Relaxed structures: TiNbAlC

One point defect at a time was put into TiNbAlC: C vacancy (next to 6 Ti); Nb-on-Ti antisite. The perfect cell has 32 atoms. Its lattice was held, and the atoms relaxed.

A neutral C vacancy (next to 6 Ti) in TiNbAlC (P-3m1), 32-atom cell, relaxed in PBEsol (VASP):
{"group": "P-3m1", "cell": {"a": 6.126, "c": 13.774}, "sites": [["Al", "2d", "1/3", "2/3", 0.2468], ["Al", "6i", 0.1666, 0.3332, 0.7542], ["C", "1b", 0, 0, 0.5], ["C", "3e", 0, 0.5, 0], ["C", "3f", 0, 0.5, 0.5], ["Nb", "2d", "1/3", "2/3", 0.5897], ["Nb", "6i", 0.1666, 0.3332, 0.4096], ["Ti", "2d", "1/3", "2/3", 0.9175], ["Ti", "6i", 0.1725, 0.3451, 0.0843]]}

A neutral Nb-on-Ti antisite in TiNbAlC (P-3m1), 32-atom cell, relaxed in PBEsol (VASP):
{"group": "P3m1", "cell": {"a": 6.126, "c": 13.774}, "sites": [["Al", "1a", 0, 0, 0.2462], ["Al", "1b", "1/3", "2/3", 0.7535], ["Al", "3d", 0.3376, 0.1688, 0.7534], ["Al", "3d", 0.5002, 0.0004, 0.2464], ["C", "1c", "2/3", "1/3", 0.0004], ["C", "1c", "2/3", "1/3", 0.4998], ["C", "3d", 0.1665, 0.3331, 0.4999], ["C", "3d", 0.1677, 0.3355, 0.0012], ["Nb", "1a", 0, 0, 0.5907], ["Nb", "1a", 0, 0, 0.9151], ["Nb", "1b", "1/3", "2/3", 0.4096], ["Nb", "3d", 0.0001, 0.5, 0.5901], ["Nb", "3d", 0.3332, 0.1666, 0.4095], ["Ti", "1b", "1/3", "2/3", 0.0827], ["Ti", "3d", 0.3341, 0.1671, 0.0829], ["Ti", "3d", 0.5001, 0.0001, 0.9173]]}
